Ir3PN2 (Amm2)

This crystal was derived from Ta3PN2 (Amm2; itself made from TaN by substitution) by replacing Ta by Ir.

Quantum ESPRESSO relaxed the cell in PBE, with PseudoDojo 0.4.1 norm-conserving PBE pseudopotentials, cutoffs of 80 Ry for the orbitals and 320 Ry for the density, and Gaussian smearing of 0.1 eV. A copy was also relaxed with the machine-learned potential PET-OMat-S.

Computing times, on virtual CPUs of a shared server
Method | k-points | One run
PBE (Quantum ESPRESSO) | 12×7×7 | 3.2 min on 8 CPUs
r2SCAN (VASP) | 12×7×7 | not given
PET-OMat-S | n/a | under 1 s on 1 CPU
One run is the wall time to compute the 6-atom cell from scratch, at fixed geometry with those k-points, plus any analysis of its bands, orbitals and charges, which differs between methods.

An atom moved by 1.2 Å as the cell relaxed, so its bonds may not be those that it was built with. The cell's proportions changed by 64% as it relaxed. The density of states is a broadened average over interpolated bands, and can be 20% or more from the value at the Fermi level itself. The formation energy's elemental references include orthorhombic P.

The crystal is orthorhombic (Amm2). Its primitive cell in POSCAR format:
Ir3PN2
1.0
2.7372 0 0
0 4.649 4.1722
0 -4.649 4.1722
N P Ir
2 1 3
Direct
0 0.7532 0.157
0 0.157 0.7532
0 0.2582 0.2582
0 0.9935 0.9935
0.5 0.2682 0.57
0.5 0.57 0.2682

At 0 K, PET-OMat-S finds no imaginary vibration in a supercell of 24 atoms. In PBE it is unstable against its elements.

Formation energy (eV/atom): PBE gives 0.443, PET-OMat-S gives 0.393
Volume per atom (Å³): PBE gives 17.70, PET-OMat-S gives 18.06
Bulk modulus (GPa): PET-OMat-S gives 94
Density of states at E_F (states/eV per atom): PBE gives 0.27

It has no band gap in PBE. Local-orbital PBEsol in the program CP2K has no result, as its relaxation didn't settle in 14 steps.